Relaxed structures: Au4In3Sb

In Au4In3Sb, one In atom in 12 (site 1 of 2) was replaced by Al or Ag. All runs used one cell of 32 atoms, in which the atoms and the lattice relaxed.

Au4In3Sb (I4/mmm), relaxed in r2SCAN+SOC:
{"group": "I4/mmm", "cell": {"a": 5.637, "c": 11.449}, "sites": [["Au", "4c", 0, 0.5, 0], ["Au", "4e", 0, 0, 0.2466], ["In", "2a", 0, 0, 0], ["In", "4d", 0, 0.5, 0.25], ["Sb", "2b", 0, 0, 0.5]]}

Al substituting for In (site 1 of 2) in Au4In3Sb (I4/mmm), 1 in 12, relaxed in r2SCAN:
{"group": "I4/mmm", "cell": {"a": 7.962, "c": 22.886}, "sites": [["Al", "2a", 0, 0, 0], ["Au", "4e", 0, 0, 0.1137], ["Au", "4e", 0, 0, 0.3755], ["Au", "8f", 0.25, 0.25, 0.25], ["Au", "8g", 0, 0.5, 0.1268], ["Au", "8h", 0.2388, 0.2388, 0], ["In", "2b", 0, 0, 0.5], ["In", "4d", 0, 0.5, 0.25], ["In", "16m", 0.2499, 0.2499, 0.1249], ["Sb", "4c", 0, 0.5, 0], ["Sb", "4e", 0, 0, 0.2463]]}

Al substituting for In (site 1 of 2) in Au4In3Sb (I4/mmm), 1 in 12, relaxed in PBEsol:
{"group": "I4/mmm", "cell": {"a": 7.902, "c": 22.657}, "sites": [["Al", "2a", 0, 0, 0], ["Au", "4e", 0, 0, 0.1142], ["Au", "4e", 0, 0, 0.3746], ["Au", "8f", 0.25, 0.25, 0.25], ["Au", "8g", 0, 0.5, 0.1265], ["Au", "8h", 0.2386, 0.2386, 0], ["In", "2b", 0, 0, 0.5], ["In", "4d", 0, 0.5, 0.25], ["In", "16m", 0.25, 0.25, 0.125], ["Sb", "4c", 0, 0.5, 0], ["Sb", "4e", 0, 0, 0.2456]]}

Ag substituting for In (site 1 of 2) in Au4In3Sb (I4/mmm), 1 in 12, relaxed in r2SCAN:
{"group": "I4/mmm", "cell": {"a": 7.99, "c": 22.801}, "sites": [["Ag", "2a", 0, 0, 0], ["Au", "4e", 0, 0, 0.1227], ["Au", "4e", 0, 0, 0.3766], ["Au", "8f", 0.25, 0.25, 0.25], ["Au", "8g", 0, 0.5, 0.1269], ["Au", "8h", 0.2479, 0.2479, 0], ["In", "2b", 0, 0, 0.5], ["In", "4d", 0, 0.5, 0.25], ["In", "16m", 0.2491, 0.2491, 0.124], ["Sb", "4c", 0, 0.5, 0], ["Sb", "4e", 0, 0, 0.2507]]}

Ag substituting for In (site 1 of 2) in Au4In3Sb (I4/mmm), 1 in 12, relaxed in PBEsol:
{"group": "I4/mmm", "cell": {"a": 7.923, "c": 22.581}, "sites": [["Ag", "2a", 0, 0, 0], ["Au", "4e", 0, 0, 0.1219], ["Au", "4e", 0, 0, 0.3756], ["Au", "8f", 0.25, 0.25, 0.25], ["Au", "8g", 0, 0.5, 0.1264], ["Au", "8h", 0.2471, 0.2471, 0], ["In", "2b", 0, 0, 0.5], ["In", "4d", 0, 0.5, 0.25], ["In", "16m", 0.2494, 0.2494, 0.1241], ["Sb", "4c", 0, 0.5, 0], ["Sb", "4e", 0, 0, 0.2488]]}

Ag substituting for In (site 1 of 2) in Au4In3Sb (I4/mmm), 1 in 12, relaxed in r2SCAN+SOC:
{"group": "I4/mmm", "cell": {"a": 7.968, "c": 22.731}, "sites": [["Ag", "2a", 0, 0, 0], ["Au", "4e", 0, 0, 0.1226], ["Au", "4e", 0, 0, 0.3765], ["Au", "8f", 0.25, 0.25, 0.25], ["Au", "8g", 0, 0.5, 0.1268], ["Au", "8h", 0.2479, 0.2479, 0], ["In", "2b", 0, 0, 0.5], ["In", "4d", 0, 0.5, 0.25], ["In", "16m", 0.2491, 0.2491, 0.1241], ["Sb", "4c", 0, 0.5, 0], ["Sb", "4e", 0, 0, 0.2504]]}
